Relaxed structures: Mg14CoGe13O42

A second Co atom was put on Ge sites at different distances from the first, in Co-doped MgGeO3. All runs used one cell of 70 atoms, in which the atoms and the lattice relaxed.

Mg14CoGe13O42 (R3), spin-polarized, relaxed in r2SCAN:
{"group": "R3", "cell": {"a": 13.096, "c": 13.74}, "sites": [["Co", "3a", 0, 0, 0.3536], ["Ge", "3a", 0, 0, 0.6529], ["Ge", "9b", 0.047, 0.2387, 0.3191], ["Ge", "9b", 0.0474, 0.2373, 0.0131], ["Ge", "9b", 0.1429, 0.7144, 0.3464], ["Ge", "9b", 0.1429, 0.7141, 0.6539], ["Mg", "3a", 0, 0, 0.1459], ["Mg", "3a", 0, 0, 0.8585], ["Mg", "9b", 0.0482, 0.2379, 0.808], ["Mg", "9b", 0.0486, 0.2398, 0.5254], ["Mg", "9b", 0.1423, 0.7152, 0.1422], ["Mg", "9b", 0.1438, 0.7147, 0.8589], ["O", "9b", 0.0027, 0.3487, 0.5891], ["O", "9b", 0.0147, 0.6801, 0.7442], ["O", "9b", 0.0329, 0.5586, 0.923], ["O", "9b", 0.0342, 0.9063, 0.7434], ["O", "9b", 0.0458, 0.89, 0.0775], ["O", "9b", 0.0488, 0.5862, 0.2561], ["O", "9b", 0.061, 0.57, 0.5894], ["O", "9b", 0.0647, 0.9168, 0.4115], ["O", "9b", 0.1295, 0.3822, 0.0772], ["O", "9b", 0.13, 0.0321, 0.2537], ["O", "9b", 0.1413, 0.3676, 0.4098], ["O", "9b", 0.1442, 0.0621, 0.5883], ["O", "9b", 0.1559, 0.0463, 0.9226], ["O", "9b", 0.1575, 0.3939, 0.7437]]}

Mg14CoGe13O42 (R3), spin-polarized, relaxed in PBEsol (doubtful):
{"group": "R3", "cell": {"a": 13.114, "c": 13.762}, "sites": [["Co", "3a", 0, 0, 0.34], ["Ge", "3a", 0, 0, 0.6537], ["Ge", "9b", 0.0475, 0.2365, 0.3211], ["Ge", "9b", 0.048, 0.2384, 0.0134], ["Ge", "9b", 0.1428, 0.7145, 0.3464], ["Ge", "9b", 0.1429, 0.7144, 0.6536], ["Mg", "3a", 0, 0, 0.1421], ["Mg", "3a", 0, 0, 0.8592], ["Mg", "9b", 0.0466, 0.2381, 0.5262], ["Mg", "9b", 0.0476, 0.2381, 0.808], ["Mg", "9b", 0.1414, 0.7131, 0.8588], ["Mg", "9b", 0.1444, 0.7134, 0.1402], ["O", "9b", 0.0006, 0.3485, 0.5895], ["O", "9b", 0.0146, 0.6795, 0.7443], ["O", "9b", 0.0322, 0.5576, 0.9222], ["O", "9b", 0.0342, 0.9062, 0.7446], ["O", "9b", 0.0459, 0.8898, 0.0778], ["O", "9b", 0.0496, 0.5862, 0.2557], ["O", "9b", 0.0609, 0.57, 0.589], ["O", "9b", 0.0624, 0.9203, 0.4088], ["O", "9b", 0.1273, 0.035, 0.2556], ["O", "9b", 0.1297, 0.3825, 0.0784], ["O", "9b", 0.1411, 0.365, 0.4118], ["O", "9b", 0.1445, 0.0625, 0.5892], ["O", "9b", 0.1564, 0.0458, 0.9224], ["O", "9b", 0.1579, 0.3945, 0.7448]]}

Mg7CoGe6O21 (P-1), close pair, spin-polarized, relaxed in r2SCAN:
{"group": "P-1", "cell": {"a": 8.815, "b": 8.82, "c": 8.823, "alpha": 95.53, "beta": 95.35, "gamma": 95.65}, "sites": [["Co", "2i", 0.4789, 0.6237, 0.4151], ["Ge", "2i", 0.0612, 0.7749, 0.7036], ["Ge", "2i", 0.0827, 0.5105, 0.8672], ["Ge", "2i", 0.2035, 0.0612, 0.2751], ["Ge", "2i", 0.2265, 0.7966, 0.4391], ["Ge", "2i", 0.348, 0.3465, 0.8428], ["Ge", "2i", 0.368, 0.0832, 0.0102], ["Mg", "2i", 0.0013, 0.1441, 0.9297], ["Mg", "2i", 0.1418, 0.1426, 0.6411], ["Mg", "2i", 0.1445, 0.4297, 0.5008], ["Mg", "2i", 0.2852, 0.4286, 0.2105], ["Mg", "2i", 0.2879, 0.7161, 0.0712], ["Mg", "2i", 0.4286, 0.7146, 0.7819], ["Mg", "2i", 0.4308, 0.0075, 0.6446], ["O", "2i", 0.0187, 0.0982, 0.1501], ["O", "2i", 0.0452, 0.6356, 0.0522], ["O", "2i", 0.0646, 0.4089, 0.2582], ["O", "2i", 0.0794, 0.8764, 0.3133], ["O", "2i", 0.0993, 0.6499, 0.5198], ["O", "2i", 0.1234, 0.1882, 0.4214], ["O", "2i", 0.1614, 0.3842, 0.7202], ["O", "2i", 0.1896, 0.9215, 0.6239], ["O", "2i", 0.2079, 0.6957, 0.8296], ["O", "2i", 0.2218, 0.1622, 0.8828], ["O", "2i", 0.2414, 0.9361, 0.0907], ["O", "2i", 0.267, 0.4728, 0.9904], ["O", "2i", 0.3041, 0.6691, 0.2918], ["O", "2i", 0.3296, 0.2079, 0.1948], ["O", "2i", 0.3504, 0.9816, 0.4018], ["O", "2i", 0.3674, 0.4501, 0.4547], ["O", "2i", 0.387, 0.2265, 0.6629], ["O", "2i", 0.4096, 0.7559, 0.5601], ["O", "2i", 0.4486, 0.9562, 0.864], ["O", "2i", 0.474, 0.4954, 0.7656], ["O", "2i", 0.4925, 0.2673, 0.9737]]}

Mg7CoGe6O21 (P-1), close pair, spin-polarized, relaxed in PBEsol:
{"group": "P-1", "cell": {"a": 8.836, "b": 8.842, "c": 8.852, "alpha": 95.68, "beta": 95.44, "gamma": 95.63}, "sites": [["Co", "2i", 0.4815, 0.6223, 0.4143], ["Ge", "2i", 0.0615, 0.7753, 0.7035], ["Ge", "2i", 0.0824, 0.5105, 0.867], ["Ge", "2i", 0.2039, 0.0608, 0.2754], ["Ge", "2i", 0.228, 0.796, 0.4395], ["Ge", "2i", 0.3484, 0.3461, 0.8429], ["Ge", "2i", 0.3681, 0.0831, 0.0104], ["Mg", "2i", 0.0017, 0.1445, 0.9303], ["Mg", "2i", 0.141, 0.1421, 0.6408], ["Mg", "2i", 0.1445, 0.4295, 0.5008], ["Mg", "2i", 0.2847, 0.4281, 0.2088], ["Mg", "2i", 0.2886, 0.7166, 0.072], ["Mg", "2i", 0.4273, 0.7144, 0.78], ["Mg", "2i", 0.4313, 0.0076, 0.6444], ["O", "2i", 0.019, 0.0972, 0.1502], ["O", "2i", 0.0459, 0.6357, 0.0527], ["O", "2i", 0.0652, 0.409, 0.259], ["O", "2i", 0.0797, 0.8756, 0.3126], ["O", "2i", 0.099, 0.6494, 0.5195], ["O", "2i", 0.1236, 0.1888, 0.4217], ["O", "2i", 0.1614, 0.3839, 0.7196], ["O", "2i", 0.1897, 0.922, 0.624], ["O", "2i", 0.2077, 0.6956, 0.8302], ["O", "2i", 0.2216, 0.1619, 0.8821], ["O", "2i", 0.2408, 0.9361, 0.0903], ["O", "2i", 0.2673, 0.4737, 0.9901], ["O", "2i", 0.3055, 0.6665, 0.2921], ["O", "2i", 0.3303, 0.2083, 0.1958], ["O", "2i", 0.3506, 0.9821, 0.4024], ["O", "2i", 0.3708, 0.4496, 0.4582], ["O", "2i", 0.3867, 0.2266, 0.6625], ["O", "2i", 0.4096, 0.7572, 0.5601], ["O", "2i", 0.4485, 0.9555, 0.8634], ["O", "2i", 0.4755, 0.4957, 0.7661], ["O", "2i", 0.4929, 0.2676, 0.9753]]}

Mg7CoGe6O21 (R-3), middle pair, spin-polarized, relaxed in r2SCAN:
{"group": "R-3", "cell": {"a": 13.114, "c": 13.733}, "sites": [["Co", "6c", 0, 0, 0.3543], ["Ge", "18f", 0.0471, 0.8084, 0.319], ["Ge", "18f", 0.0473, 0.8102, 0.013], ["Mg", "6c", 0, 0, 0.1459], ["Mg", "18f", 0.0486, 0.8111, 0.8076], ["Mg", "18f", 0.0495, 0.8082, 0.5247], ["O", "18f", 0.0025, 0.6539, 0.5889], ["O", "18f", 0.0319, 0.1297, 0.7457], ["O", "18f", 0.0341, 0.4741, 0.9239], ["O", "18f", 0.0459, 0.1557, 0.0776], ["O", "18f", 0.0487, 0.4625, 0.2562], ["O", "18f", 0.0607, 0.4909, 0.5897], ["O", "18f", 0.0645, 0.1478, 0.4126]]}

Mg7CoGe6O21 (R-3), middle pair, spin-polarized, relaxed in PBEsol (doubtful):
{"group": "R-3", "cell": {"a": 13.098, "c": 13.75}, "sites": [["Co", "6c", 0, 0, 0.3402], ["Ge", "18f", 0.0476, 0.2367, 0.321], ["Ge", "18f", 0.048, 0.2384, 0.0133], ["Mg", "6c", 0, 0, 0.1421], ["Mg", "18f", 0.0459, 0.2358, 0.527], ["Mg", "18f", 0.0464, 0.2384, 0.8082], ["O", "18f", 0.0008, 0.348, 0.5895], ["O", "18f", 0.0312, 0.5567, 0.9215], ["O", "18f", 0.035, 0.9076, 0.7446], ["O", "18f", 0.0458, 0.8895, 0.0777], ["O", "18f", 0.0495, 0.5859, 0.255], ["O", "18f", 0.0611, 0.57, 0.5885], ["O", "18f", 0.0619, 0.9202, 0.4087]]}

Mg7CoGe6O21 (P1), far pair, spin-polarized, relaxed in r2SCAN:
70
Lattice="2.4779 -7.1555 4.5744 7.4356 -1.4307 -4.5748 4.9579 5.7256 4.5751" pbc="T T T"
Mg 7.446 -1.431 -2.639
Mg 7.436 -4.282 -1.936
Mg 4.975 -0.009 -1.95
O 8.28 -2.672 -1.051
O 5.934 -1.545 -1.06
O 3.149 -0.12 -1.069
O 8.096 -0.081 -1.055
O 10.755 1.609 -1.061
O 8.397 -5.815 -1.046
Ge 4.955 -2.861 -0.18
Ge 9.914 -2.853 -0.181
Ge 7.442 1.426 -0.181
Ge 9.907 -5.709 0.195
Ge 2.471 -1.443 0.194
Ge 7.434 -1.429 0.186
Ge 9.917 2.861 0.171
O 8.939 -7.054 1.055
O 6.608 -5.905 1.076
O 4.293 -4.215 1.07
O 9.252 -4.202 1.066
O 11.415 -2.76 1.056
O 6.461 -2.75 1.077
O 4.117 -1.615 1.059
O 9.066 -1.606 1.076
O 1.837 0.03 1.095
O 6.777 0.071 1.077
O 11.723 0.095 1.066
O 8.941 1.541 1.063
O 3.998 1.56 1.098
O 6.611 2.678 1.059
O 11.547 2.683 1.064
Mg 7.453 -4.295 1.936
Mg 4.934 0.011 1.935
Mg 9.925 0.017 1.941
Mg 4.94 -2.861 2.616
Mg 9.939 -2.857 2.626
Mg 2.472 1.435 2.575
Mg 7.426 1.437 2.627
O 8.275 -5.559 3.528
O 3.28 -5.525 3.499
O 5.967 -4.371 3.504
O 10.886 -4.402 3.512
O 8.122 -2.975 3.516
O 3.135 -2.936 3.512
O 13.053 -2.937 3.508
O 5.761 -1.228 3.498
O 10.762 -1.244 3.523
O 3.44 -0.089 3.524
O 8.447 -0.082 3.51
O 5.615 1.355 3.521
O 10.589 1.364 3.533
O 8.279 3.028 3.518
O 5.938 4.191 3.515
Co 4.949 -5.73 4.29
Co 7.434 -1.432 4.293
Ge 12.401 -1.433 4.391
Ge 4.951 2.869 4.391
Ge 7.439 -4.308 4.791
Ge 4.947 0.017 4.772
Ge 9.929 -0.001 4.782
O 11.744 -2.789 5.634
O 6.45 2.964 5.639
O 4.064 -4.471 5.667
O 6.79 -2.826 5.662
O 8.975 -1.286 5.684
O 6.539 -0.178 5.667
Mg 4.961 -2.873 6.508
Mg 9.919 -2.871 6.507
Mg 7.409 1.428 6.507
Mg 7.428 -1.444 7.136

Mg7CoGe6O21 (P1), far pair, spin-polarized, relaxed in PBEsol (doubtful):
70
Lattice="2.4887 -7.1465 4.5812 7.4296 -1.4392 -4.577 4.9517 5.7129 4.5885" pbc="T T T"
Mg 7.417 -1.426 -2.638
Mg 7.432 -4.295 -1.941
Mg 4.926 -0.001 -1.922
O 8.426 -5.839 -1.082
O 8.28 -2.681 -1.071
O 5.934 -1.544 -1.067
O 8.092 -0.086 -1.067
O 10.752 1.607 -1.065
O 3.118 -0.068 -1.047
Ge 4.954 -2.869 -0.177
Ge 9.918 -2.87 -0.175
Ge 7.43 1.417 -0.176
Ge 9.929 -5.734 0.172
Ge 2.49 -1.402 0.16
Ge 7.436 -1.443 0.183
Ge 9.91 2.847 0.189
O 8.933 -7.041 1.072
O 6.583 -5.912 1.065
O 4.306 -4.22 1.073
O 9.265 -4.224 1.068
O 6.457 -2.77 1.068
O 11.409 -2.754 1.077
O 4.118 -1.624 1.072
O 9.068 -1.628 1.075
O 1.819 0.105 1.061
O 6.778 0.061 1.074
O 11.745 0.064 1.07
O 3.979 1.536 1.066
O 8.93 1.52 1.076
O 6.581 2.652 1.071
O 11.541 2.66 1.079
Mg 7.44 -4.303 1.929
Mg 4.955 -0.007 1.929
Mg 9.922 -0.02 1.941
Mg 2.487 1.434 2.626
Mg 4.977 -2.87 2.659
Mg 9.881 -2.862 2.67
Mg 7.438 1.396 2.659
O 3.355 -5.528 3.547
O 8.287 -5.537 3.5
O 10.895 -4.403 3.516
O 8.057 -2.951 3.532
O 3.146 -2.933 3.504
O 13.06 -2.945 3.52
O 5.828 -1.258 3.55
O 10.757 -1.258 3.513
O 3.469 -0.113 3.503
O 5.615 1.348 3.504
O 10.549 1.332 3.512
O 8.276 3.038 3.513
O 5.924 4.18 3.505
O 5.904 -4.43 3.552
O 8.39 -0.146 3.56
Ge 12.39 -1.44 4.409
Ge 4.961 2.86 4.399
Co 4.953 -5.7 4.485
Co 7.415 -1.441 4.49
Ge 7.441 -4.292 4.742
Ge 4.976 -0.009 4.754
Ge 9.889 -0.029 4.766
O 4.138 -4.468 5.649
O 6.772 -2.763 5.632
O 6.459 2.984 5.645
O 11.735 -2.793 5.657
O 8.931 -1.356 5.657
O 6.612 -0.187 5.653
Mg 9.911 -2.884 6.524
Mg 4.957 -2.835 6.534
Mg 7.443 1.452 6.516
Mg 7.468 -1.41 7.224

MgGeO3 (R3), relaxed in r2SCAN:
{"group": "R3", "cell": {"a": 13.076, "c": 13.759}, "sites": [["Ge", "3a", 0, 0, 0.3463], ["Ge", "3a", 0, 0, 0.6538], ["Ge", "9b", 0.0476, 0.8095, 0.0129], ["Ge", "9b", 0.0478, 0.8096, 0.3204], ["Ge", "9b", 0.1428, 0.4285, 0.6538], ["Ge", "9b", 0.143, 0.4288, 0.3462], ["Mg", "3a", 0, 0, 0.1416], ["Mg", "3a", 0, 0, 0.8585], ["Mg", "9b", 0.0476, 0.8096, 0.8083], ["Mg", "9b", 0.0477, 0.8096, 0.5251], ["Mg", "9b", 0.1429, 0.4286, 0.8584], ["Mg", "9b", 0.143, 0.4286, 0.1415], ["O", "9b", 0.0015, 0.6536, 0.5894], ["O", "9b", 0.0145, 0.3347, 0.744], ["O", "9b", 0.0329, 0.4744, 0.9227], ["O", "9b", 0.0344, 0.1281, 0.744], ["O", "9b", 0.0461, 0.1559, 0.0772], ["O", "9b", 0.0491, 0.4629, 0.2559], ["O", "9b", 0.0607, 0.4907, 0.5894], ["O", "9b", 0.0622, 0.1442, 0.4106], ["O", "9b", 0.1282, 0.0937, 0.2562], ["O", "9b", 0.1297, 0.7471, 0.0772], ["O", "9b", 0.1415, 0.7751, 0.4108], ["O", "9b", 0.144, 0.0819, 0.5893], ["O", "9b", 0.156, 0.1098, 0.9228], ["O", "9b", 0.1574, 0.7634, 0.744]]}

MgGeO3 (R3), relaxed in PBEsol:
{"group": "R3", "cell": {"a": 13.128, "c": 13.771}, "sites": [["Ge", "3a", 0, 0, 0.3464], ["Ge", "3a", 0, 0, 0.6536], ["Ge", "9b", 0.0476, 0.2381, 0.0131], ["Ge", "9b", 0.0476, 0.2381, 0.3203], ["Ge", "9b", 0.1428, 0.7143, 0.6536], ["Ge", "9b", 0.1429, 0.7143, 0.3464], ["Mg", "3a", 0, 0, 0.141], ["Mg", "3a", 0, 0, 0.859], ["Mg", "9b", 0.0476, 0.2381, 0.8077], ["Mg", "9b", 0.0476, 0.2381, 0.5256], ["Mg", "9b", 0.1429, 0.7143, 0.141], ["Mg", "9b", 0.1429, 0.7143, 0.859], ["O", "9b", 0.0017, 0.3483, 0.589], ["O", "9b", 0.015, 0.6801, 0.7444], ["O", "9b", 0.0326, 0.558, 0.9223], ["O", "9b", 0.0343, 0.9064, 0.7444], ["O", "9b", 0.0459, 0.8897, 0.0777], ["O", "9b", 0.0493, 0.5864, 0.2556], ["O", "9b", 0.061, 0.5698, 0.589], ["O", "9b", 0.0626, 0.9181, 0.411], ["O", "9b", 0.1278, 0.0342, 0.2557], ["O", "9b", 0.1295, 0.3826, 0.0777], ["O", "9b", 0.1412, 0.3659, 0.411], ["O", "9b", 0.1444, 0.0626, 0.589], ["O", "9b", 0.1562, 0.046, 0.9223], ["O", "9b", 0.1578, 0.3943, 0.7444]]}
